Relaxed structures: GeO2

Films of GeO2 with (010) faces were cut to different thicknesses. Each has the bulk's composition, and bare surfaces. The in-plane lattice was held at the bulk's, and all atoms relaxed.

GeO2 (Cc), relaxed in r2SCAN (VASP):
{"group": "Cc", "cell": {"a": 5.128, "b": 8.882, "c": 8.526, "beta": 91.83}, "sites": [["Ge", "4a", 0.0041, 0.2209, 0.6265], ["Ge", "4a", 0.4986, 0.382, 0.4995], ["O", "4a", 0.3309, 0.124, 0.0509], ["O", "4a", 0.3338, 0.2704, 0.6342], ["O", "4a", 0.4031, 0.315, 0.3153], ["O", "4a", 0.4142, 0.4278, 0.0019]]}

GeO2 (Cc), relaxed in PBEsol (Quantum ESPRESSO):
{"group": "Cc", "cell": {"a": 5.121, "b": 8.914, "c": 8.537, "beta": 91.42}, "sites": [["Ge", "4a", 0.0003, 0.1216, 0.0003], ["Ge", "4a", 0.4956, 0.2824, 0.8735], ["O", "4a", 0.0861, 0.0686, 0.4975], ["O", "4a", 0.1039, 0.1871, 0.184], ["O", "4a", 0.1637, 0.2339, 0.8641], ["O", "4a", 0.1657, 0.3727, 0.4524]]}

The (010) surface of GeO2 (Cc), 4.5 Å film, relaxed in r2SCAN (VASP):
12
Lattice="8.5257 -0.0328 0 -0.1433 5.1254 0 0 0 16.2003" pbc="T T F"
O 0.818 1.605 6.823
O 4.002 4.101 7.047
O 6.793 4.847 7.149
Ge 8.414 0.373 7.768
Ge 5.354 -0.007 7.876
O 5.196 1.697 7.974
O 0.862 4.276 8.226
Ge 1.02 2.572 8.324
Ge 4.08 2.952 8.432
O 2.602 2.301 9.051
O 8.337 1.522 9.153
O 5.009 4.152 9.377

The (010) surface of GeO2 (Cc), 4.5 Å film, relaxed in PBEsol (Quantum ESPRESSO):
12
Lattice="8.5431 -0.002 0 -0.1251 5.1192 0 0 0 16.2003" pbc="T T F"
O 0.781 1.613 6.817
O 4.037 4.121 7.016
O 6.834 4.827 7.183
Ge 8.424 0.405 7.796
Ge 5.36 0.014 7.88
O 5.25 1.731 7.956
O 0.916 4.292 8.244
Ge 1.026 2.575 8.32
Ge 4.09 2.966 8.404
O 2.625 2.268 9.017
O 8.371 1.561 9.185
O 4.99 4.171 9.383

The (010) surface of GeO2 (Cc), 8.9 Å film, relaxed in r2SCAN (VASP):
24
Lattice="8.5257 -0.0328 0 -0.1433 5.1254 0 0 0 20.6589" pbc="T T F"
O 0.253 2.127 7.282
O 4.261 3.735 7.756
O 1.134 4.696 8.052
Ge 8.467 0.654 8.224
O 7.015 4.622 8.238
O 5.227 1.389 8.488
Ge 5.315 4.823 8.589
Ge 0.911 3.082 8.707
O 2.384 2.209 9.067
Ge 4.069 2.531 9.143
O 8.407 1.752 9.689
O 4.899 3.895 10.136
O 0.636 3.912 10.523
O 4.144 1.769 10.97
Ge 8.332 2.514 11.516
O 6.646 2.193 11.592
Ge 5.174 3.066 11.952
Ge 1.052 4.84 12.07
O 0.964 1.406 12.171
Ge 4.204 0.67 12.435
O 2.752 4.638 12.421
O 5.397 4.68 12.606
O -0.002 3.752 12.903
O 4.516 2.11 13.377

The (010) surface of GeO2 (Cc), 13.4 Å film, relaxed in r2SCAN (VASP):
36
Lattice="8.5257 -0.0328 0 -0.1433 5.1254 0 0 0 25.1175" pbc="T T F"
O 0.537 2.052 7.207
O 6.741 5.01 7.686
O 3.906 4.081 7.968
Ge 8.3 0.718 8.137
O 5.126 1.751 8.412
Ge 5.287 0.042 8.536
O 0.887 4.727 8.51
Ge 1.109 3.028 8.583
Ge 4.204 2.887 9.426
O 2.439 2.486 9.485
O 8.325 1.939 9.571
O 5.305 4.229 10.045
O 4.322 1.921 10.979
Ge 8.437 2.068 11.409
O 0.291 3.788 11.436
O 1.238 1.178 12.019
O 6.954 1.536 12.108
Ge 5.32 2.145 12.344
Ge 0.985 4.724 12.774
O 2.62 4.115 13.01
O 5.429 3.725 13.098
O 4.625 1.209 13.681
Ge 4.103 4.647 13.709
O -0.013 4.501 14.138
O 1.114 1.683 15.072
O 3.991 4.518 15.546
O 6.63 5.032 15.633
Ge 0.013 0.341 15.692
Ge 5.443 0.449 16.535
O 5.221 2.148 16.607
Ge 0.953 2.621 16.582
O 0.791 4.33 16.705
Ge 3.965 3.297 16.981
O 8.24 1.502 17.15
O 2.549 2.464 17.432
O 4.729 4.598 17.911

The (010) surface of GeO2 (Cc), 13.4 Å film, relaxed in PBEsol (Quantum ESPRESSO):
36
Lattice="8.5431 -0.002 0 -0.1251 5.1192 0 0 0 25.1175" pbc="T T F"
O 0.521 2.065 7.207
O 6.79 4.998 7.697
O 3.937 4.095 7.95
Ge 8.315 0.751 8.144
O 5.159 1.77 8.375
Ge 5.303 0.057 8.54
O 0.939 4.747 8.515
Ge 1.112 3.033 8.59
Ge 4.224 2.895 9.404
O 2.455 2.472 9.476
O 8.338 1.984 9.583
O 5.319 4.233 10.054
O 4.343 1.901 10.954
Ge 8.453 2.108 11.43
O 0.289 3.806 11.438
O 1.252 1.196 12.042
O 6.975 1.542 12.128
Ge 5.33 2.166 12.326
Ge 0.996 4.727 12.791
O 2.641 4.103 12.99
O 5.461 3.755 13.075
O 4.623 1.245 13.68
Ge 4.119 4.668 13.688
O 0.009 4.461 14.164
O 1.11 1.674 15.063
O 4.004 4.545 15.535
O 6.664 5.031 15.641
Ge 0.015 0.336 15.714
Ge 5.446 0.472 16.527
O 5.273 2.186 16.602
Ge 0.969 2.617 16.577
O 0.824 4.33 16.742
Ge 3.981 3.311 16.974
O 8.271 1.534 17.167
O 2.581 2.439 17.421
O 4.73 4.624 17.911
